Relaxed structures: WMo2Al

A uniaxial stress strained WMo2Al along [001]. Positive strain is tensile. Indices refer to the conventional cell of the ordered crystal (Ama2). On the cubic axes of the simpler crystal in which W and Mo aren't told apart, [001] is of the type <110>. The atoms and the rest of the lattice relaxed, so that the only stress is the imposed one.

WMo2Al (Ama2), relaxed in r2SCAN (VASP):
{"group": "Ama2", "cell": {"a": 4.934, "b": 7.029, "c": 7.03}, "sites": [["Al", "4b", 0.25, 0.2515, 0.7499], ["Mo", "4a", 0, 0, 0.5014], ["Mo", "4b", 0.25, 0.1256, 0.1243], ["W", "4b", 0.25, 0.376, 0.3744]]}

WMo2Al (Ama2), relaxed in PBEsol (VASP):
{"group": "Ama2", "cell": {"a": 4.91, "b": 6.994, "c": 6.995}, "sites": [["Al", "4b", 0.25, 0.2519, 0.7499], ["Mo", "4a", 0, 0, 0.5014], ["Mo", "4b", 0.25, 0.1257, 0.1243], ["W", "4b", 0.25, 0.3759, 0.3743]]}

WMo2Al (Ama2), relaxed in LAK (VASP):
{"group": "Ama2", "cell": {"a": 4.987, "b": 7.108, "c": 7.108}, "sites": [["Al", "4b", 0.25, 0.2516, 0.7499], ["Mo", "4a", 0, 0, 0.5019], ["Mo", "4b", 0.25, 0.1258, 0.124], ["W", "4b", 0.25, 0.3762, 0.3742]]}

WMo2Al (Ama2), -2.4% uniaxial strain along [001], relaxed in r2SCAN (VASP):
{"group": "Ama2", "cell": {"a": 4.955, "b": 7.1, "c": 6.86}, "sites": [["Al", "4b", 0.25, 0.2513, 0.75], ["Mo", "4a", 0, 0, 0.5012], ["Mo", "4b", 0.25, 0.1252, 0.1249], ["W", "4b", 0.25, 0.3765, 0.3738]]}

WMo2Al (Ama2), -2.4% uniaxial strain along [001], relaxed in PBEsol (VASP):
{"group": "Ama2", "cell": {"a": 4.931, "b": 7.066, "c": 6.827}, "sites": [["Al", "4b", 0.25, 0.2517, 0.75], ["Mo", "4a", 0, 0, 0.5012], ["Mo", "4b", 0.25, 0.1252, 0.125], ["W", "4b", 0.25, 0.3765, 0.3737]]}

WMo2Al (Ama2), -1.2% uniaxial strain along [001], relaxed in r2SCAN (VASP):
{"group": "Ama2", "cell": {"a": 4.944, "b": 7.064, "c": 6.945}, "sites": [["Al", "4b", 0.25, 0.2514, 0.75], ["Mo", "4a", 0, 0, 0.5013], ["Mo", "4b", 0.25, 0.1255, 0.1246], ["W", "4b", 0.25, 0.3762, 0.3741]]}

WMo2Al (Ama2), -1.2% uniaxial strain along [001], relaxed in PBEsol (VASP):
{"group": "Ama2", "cell": {"a": 4.921, "b": 7.03, "c": 6.911}, "sites": [["Al", "4b", 0.25, 0.2518, 0.75], ["Mo", "4a", 0, 0, 0.5013], ["Mo", "4b", 0.25, 0.1255, 0.1246], ["W", "4b", 0.25, 0.3762, 0.374]]}

WMo2Al (Ama2), +1.2% uniaxial strain along [001], relaxed in r2SCAN (VASP):
{"group": "Ama2", "cell": {"a": 4.924, "b": 6.997, "c": 7.113}, "sites": [["Al", "4b", 0.25, 0.2516, 0.7499], ["Mo", "4a", 0, 0, 0.5015], ["Mo", "4b", 0.25, 0.1258, 0.124], ["W", "4b", 0.25, 0.3758, 0.3746]]}

WMo2Al (Ama2), +1.2% uniaxial strain along [001], relaxed in PBEsol (VASP):
{"group": "Ama2", "cell": {"a": 4.9, "b": 6.961, "c": 7.079}, "sites": [["Al", "4b", 0.25, 0.252, 0.7499], ["Mo", "4a", 0, 0, 0.5015], ["Mo", "4b", 0.25, 0.1259, 0.124], ["W", "4b", 0.25, 0.3757, 0.3746]]}

WMo2Al (Ama2), +2.4% uniaxial strain along [001], relaxed in r2SCAN (VASP):
{"group": "Ama2", "cell": {"a": 4.914, "b": 6.965, "c": 7.198}, "sites": [["Al", "4b", 0.25, 0.2517, 0.7499], ["Mo", "4a", 0, 0, 0.5015], ["Mo", "4b", 0.25, 0.1259, 0.1237], ["W", "4b", 0.25, 0.3756, 0.3749]]}

WMo2Al (Ama2), +2.4% uniaxial strain along [001], relaxed in PBEsol (VASP):
{"group": "Ama2", "cell": {"a": 4.891, "b": 6.929, "c": 7.163}, "sites": [["Al", "4b", 0.25, 0.2521, 0.7499], ["Mo", "4a", 0, 0, 0.5016], ["Mo", "4b", 0.25, 0.126, 0.1236], ["W", "4b", 0.25, 0.3755, 0.3749]]}

WMo2Al (Ama2), +2.4% uniaxial strain along [001], relaxed in LAK (VASP):
{"group": "Ama2", "cell": {"a": 4.966, "b": 7.044, "c": 7.279}, "sites": [["Al", "4b", 0.25, 0.2516, 0.7498], ["Mo", "4a", 0, 0, 0.502], ["Mo", "4b", 0.25, 0.1261, 0.1233], ["W", "4b", 0.25, 0.3758, 0.3748]]}

WMo2Al (Ama2), +2.4% uniaxial strain along [001], other dimensions held, relaxed in r2SCAN (VASP):
{"group": "Ama2", "cell": {"a": 4.935, "b": 7.029, "c": 7.198}, "sites": [["Al", "4b", 0.25, 0.2517, 0.7499], ["Mo", "4a", 0, 0, 0.5016], ["Mo", "4b", 0.25, 0.1259, 0.1237], ["W", "4b", 0.25, 0.3759, 0.3748]]}

WMo2Al (Ama2), +2.4% uniaxial strain along [001], other dimensions held, relaxed in PBEsol (VASP):
{"group": "Ama2", "cell": {"a": 4.91, "b": 6.995, "c": 7.163}, "sites": [["Al", "4b", 0.25, 0.2521, 0.7499], ["Mo", "4a", 0, 0, 0.5017], ["Mo", "4b", 0.25, 0.126, 0.1237], ["W", "4b", 0.25, 0.3758, 0.3748]]}
